Crystal record: Pt6HfGe4 (P-6m2)

Pt6HfGe4 was built from Ni6HfGe4 (P-6m2) by replacing Ni by Pt.

Our DFT code relaxed the cell in r2SCAN, with our DFT code's soft PAW datasets, plane waves to 500 eV, Gaussian smearing of 0.1 eV. A copy was also relaxed with the hybrid HSE06 (our DFT code) and PBEsol (our DFT code).

Computing times, on virtual CPUs of a shared AMD EPYC server
Method | k-points | One run
r2SCAN (our DFT code) | 5×5×8 | 77 s on 1 CPU
PBEsol (our DFT code) | 5×5×8 | 43 s on 1 CPU
r2SCAN (our DFT code, second run) | 5×5×8 | 54 s on 1 CPU
HSE06 (our DFT code) | 5×5×8 | 4 min on 8 CPUs
One run is the wall time to compute the 11-atom cell from scratch, at fixed geometry with those k-points, plus any analysis of its bands, orbitals and charges, which differs between methods.

HSE06 tends to make a metal's bands too wide and its moments too large, so a GGA is often nearer to measurement. The density of states is a broadened average over interpolated bands, and can be 20% or more from the value at the Fermi level itself.

The crystal is hexagonal (P-6m2). Its primitive cell in JSON:
{"lattice_angstrom": [[7.558, 0.0, 0.0], [-3.779, 6.5454, 0.0], [0.0, 0.0, 3.6541]], "species": ["Pt", "Pt", "Pt", "Pt", "Pt", "Pt", "Ge", "Ge", "Ge", "Ge", "Hf"], "fractional": [[0.5303, 0.4697, 0.0], [0.9394, 0.4697, 0.0], [0.5303, 0.0606, 0.0], [0.1721, 0.8279, 0.5], [0.6558, 0.8279, 0.5], [0.1721, 0.3442, 0.5], [0.3333, 0.6667, 0.0], [0.8072, 0.1928, 0.5], [0.3855, 0.1928, 0.5], [0.8072, 0.6145, 0.5], [0.0, 0.0, 0.0]]}

At 0 K, PBEsol finds no imaginary vibration at the zone centre, though the machine-learned potential PET-OMat-S finds a vibration that is very soft or unstable.

Method | Formation energy (eV/atom) | Volume per atom (Å³) | Bulk modulus (GPa) | Density of states within 0.4 eV of E_F (states/eV per atom)
r2SCAN | −0.505 | 16.43 | 170 | 0.30
HSE06 | −0.647 | 16.22 | n/a | 0.24
PBEsol | −0.504 | 16.14 | 177 | 0.34

It has no band gap in r2SCAN. It has none in HSE06 either. VdW-DF2 in the program VASP disagrees on the volume per atom, giving 19.24 Å³.